Computed properties of YInSiGeO7 (P1)

This crystal was modelled from In2Si2O7 (C2/m) by replacing 50% of the In by Y in an ordered pattern, then replacing 50% of the Si by Ge in an ordered pattern.

VASP relaxed the cell in PBE, with PBE PAW potentials (O, Si, Ge_d, Y_sv, In_d), a 520 eV cutoff, Gaussian smearing of 0.02 eV. That geometry also served for the hybrid PBE0@PBE (GPAW). A copy was also relaxed with the machine-learned potential MACE-MPA-0.

Computing times, on virtual CPUs of a shared server
Method | k-points | One run
PBE (VASP) | 5×5×6 | not given
PBE0@PBE (GPAW) | 3×3×3 | 2.8 min on 4 CPUs
MACE-MPA-0 | n/a | under 1 s on 1 CPU
One run is the wall time to compute the 11-atom cell from scratch, at fixed geometry with those k-points, plus any analysis of its bands, orbitals and charges, which differs between methods.

Band gap (eV): PBE gives 3.10, PBE0@PBE gives 5.60
Formation energy (eV/atom): PBE gives −2.430, MACE-MPA-0 gives −2.580
Volume per atom (Å³): PBE gives 13.36, MACE-MPA-0 gives 13.41
Bulk modulus (GPa): MACE-MPA-0 gives 126

In PBE the gap is direct; the valence edge is mainly O p; the conduction edge is mainly In s and O s.

At 0 K, MACE-MPA-0 finds no imaginary vibration in a supercell of 22 atoms. Its PBE energy of mixing from YInSi2O7 and YInGe2O7 in the C2 structure is +6 meV/atom.

The crystal is triclinic, P1 (No. 1), with a = 4.865 Å, b = 5.620 Å, c = 5.688 Å, α = 105.1°, β = 97.2°, γ = 97.1°. Its sites are O (0.785, 0.900, 0.604), (0.207, 0.413, 0.094), (0.215, 0.061, 0.392), (0.774, 0.626, 0.933), (0.494, 0.029, 0.951), (0.294, 0.600, 0.616), (0.736, 0.380, 0.394); Ge (0.409, 0.223, 0.223); Si (0.588, 0.778, 0.775); Y (0.001, 0.302, 0.703); In (0.995, 0.687, 0.315).